Relaxed structures: Hf3Ti2Se9Te

Hydrostatic pressure was applied to Hf3Ti2Se9Te. The atoms and the lattice relaxed at each pressure.

Hf3Ti2Se9Te (P3m1), relaxed in rev-vdW-DF2 (Quantum ESPRESSO):
{"group": "P3m1", "cell": {"a": 3.679, "c": 31.0}, "sites": [["Hf", "1a", 0, 0, 0.2018], ["Hf", "1a", 0, 0, 0.4027], ["Hf", "1a", 0, 0, 0.6036], ["Se", "1b", "1/3", "2/3", 0.2534], ["Se", "1b", "1/3", "2/3", 0.4544], ["Se", "1b", "1/3", "2/3", 0.6553], ["Se", "1b", "1/3", "2/3", 0.8474], ["Se", "1c", "2/3", "1/3", 0.1499], ["Se", "1c", "2/3", "1/3", 0.351], ["Se", "1c", "2/3", "1/3", 0.5519], ["Se", "1c", "2/3", "1/3", 0.7518], ["Se", "1c", "2/3", "1/3", 0.9427], ["Te", "1b", "1/3", "2/3", 0.0469], ["Ti", "1a", 0, 0, 0.7995], ["Ti", "1a", 0, 0, 0.9877]]}

Hf3Ti2Se9Te (P3m1), relaxed in r2SCAN+rVV10 (VASP):
{"group": "P3m1", "cell": {"a": 3.7, "c": 31.11}, "sites": [["Hf", "1a", 0, 0, 0.202], ["Hf", "1a", 0, 0, 0.4028], ["Hf", "1a", 0, 0, 0.6035], ["Se", "1b", "1/3", "2/3", 0.2527], ["Se", "1b", "1/3", "2/3", 0.4534], ["Se", "1b", "1/3", "2/3", 0.6541], ["Se", "1b", "1/3", "2/3", 0.8464], ["Se", "1c", "2/3", "1/3", 0.1513], ["Se", "1c", "2/3", "1/3", 0.352], ["Se", "1c", "2/3", "1/3", 0.5527], ["Se", "1c", "2/3", "1/3", 0.7525], ["Se", "1c", "2/3", "1/3", 0.9436], ["Te", "1b", "1/3", "2/3", 0.0458], ["Ti", "1a", 0, 0, 0.7994], ["Ti", "1a", 0, 0, 0.9877]]}

Hf3Ti2Se9Te (P3m1), at 1.5 GPa, relaxed in rev-vdW-DF2 (Quantum ESPRESSO):
{"group": "P3m1", "cell": {"a": 3.648, "c": 30.157}, "sites": [["Hf", "1a", 0, 0, 0.2014], ["Hf", "1a", 0, 0, 0.4026], ["Hf", "1a", 0, 0, 0.6036], ["Se", "1b", "1/3", "2/3", 0.2548], ["Se", "1b", "1/3", "2/3", 0.4559], ["Se", "1b", "1/3", "2/3", 0.657], ["Se", "1b", "1/3", "2/3", 0.8489], ["Se", "1c", "2/3", "1/3", 0.1479], ["Se", "1c", "2/3", "1/3", 0.3492], ["Se", "1c", "2/3", "1/3", 0.5503], ["Se", "1c", "2/3", "1/3", 0.7504], ["Se", "1c", "2/3", "1/3", 0.9416], ["Te", "1b", "1/3", "2/3", 0.0488], ["Ti", "1a", 0, 0, 0.7995], ["Ti", "1a", 0, 0, 0.9882]]}

Hf3Ti2Se9Te (P3m1), at 1.5 GPa, relaxed in r2SCAN+rVV10 (VASP):
{"group": "P3m1", "cell": {"a": 3.672, "c": 30.291}, "sites": [["Hf", "1a", 0, 0, 0.2019], ["Hf", "1a", 0, 0, 0.4027], ["Hf", "1a", 0, 0, 0.6035], ["Se", "1b", "1/3", "2/3", 0.2541], ["Se", "1b", "1/3", "2/3", 0.4549], ["Se", "1b", "1/3", "2/3", 0.6557], ["Se", "1b", "1/3", "2/3", 0.8477], ["Se", "1c", "2/3", "1/3", 0.1496], ["Se", "1c", "2/3", "1/3", 0.3505], ["Se", "1c", "2/3", "1/3", 0.5512], ["Se", "1c", "2/3", "1/3", 0.7511], ["Se", "1c", "2/3", "1/3", 0.9423], ["Te", "1b", "1/3", "2/3", 0.0475], ["Ti", "1a", 0, 0, 0.7993], ["Ti", "1a", 0, 0, 0.9879]]}

Hf3Ti2Se9Te (P3m1), at 3 GPa, relaxed in rev-vdW-DF2 (Quantum ESPRESSO):
{"group": "P3m1", "cell": {"a": 3.62, "c": 29.615}, "sites": [["Hf", "1a", 0, 0, 0.2012], ["Hf", "1a", 0, 0, 0.4023], ["Hf", "1a", 0, 0, 0.6037], ["Se", "1b", "1/3", "2/3", 0.2557], ["Se", "1b", "1/3", "2/3", 0.4569], ["Se", "1b", "1/3", "2/3", 0.6582], ["Se", "1b", "1/3", "2/3", 0.85], ["Se", "1c", "2/3", "1/3", 0.1464], ["Se", "1c", "2/3", "1/3", 0.3478], ["Se", "1c", "2/3", "1/3", 0.5492], ["Se", "1c", "2/3", "1/3", 0.7495], ["Se", "1c", "2/3", "1/3", 0.9407], ["Te", "1b", "1/3", "2/3", 0.0501], ["Ti", "1a", 0, 0, 0.7996], ["Ti", "1a", 0, 0, 0.9887]]}

Hf3Ti2Se9Te (P3m1), at 4.5 GPa, relaxed in rev-vdW-DF2 (Quantum ESPRESSO):
{"group": "P3m1", "cell": {"a": 3.593, "c": 29.251}, "sites": [["Hf", "1a", 0, 0, 0.2012], ["Hf", "1a", 0, 0, 0.4023], ["Hf", "1a", 0, 0, 0.6037], ["Se", "1b", "1/3", "2/3", 0.2564], ["Se", "1b", "1/3", "2/3", 0.4577], ["Se", "1b", "1/3", "2/3", 0.6591], ["Se", "1b", "1/3", "2/3", 0.8507], ["Se", "1c", "2/3", "1/3", 0.1455], ["Se", "1c", "2/3", "1/3", 0.3469], ["Se", "1c", "2/3", "1/3", 0.5483], ["Se", "1c", "2/3", "1/3", 0.7488], ["Se", "1c", "2/3", "1/3", 0.9401], ["Te", "1b", "1/3", "2/3", 0.051], ["Ti", "1a", 0, 0, 0.7996], ["Ti", "1a", 0, 0, 0.9889]]}

Hf3Ti2Se9Te (P3m1), at 4.5 GPa, relaxed in r2SCAN+rVV10 (VASP):
{"group": "P3m1", "cell": {"a": 3.624, "c": 29.351}, "sites": [["Hf", "1a", 0, 0, 0.2016], ["Hf", "1a", 0, 0, 0.4026], ["Hf", "1a", 0, 0, 0.6036], ["Se", "1b", "1/3", "2/3", 0.2557], ["Se", "1b", "1/3", "2/3", 0.4567], ["Se", "1b", "1/3", "2/3", 0.6577], ["Se", "1b", "1/3", "2/3", 0.8495], ["Se", "1c", "2/3", "1/3", 0.1473], ["Se", "1c", "2/3", "1/3", 0.3484], ["Se", "1c", "2/3", "1/3", 0.5494], ["Se", "1c", "2/3", "1/3", 0.7496], ["Se", "1c", "2/3", "1/3", 0.9407], ["Te", "1b", "1/3", "2/3", 0.0495], ["Ti", "1a", 0, 0, 0.7994], ["Ti", "1a", 0, 0, 0.9882]]}
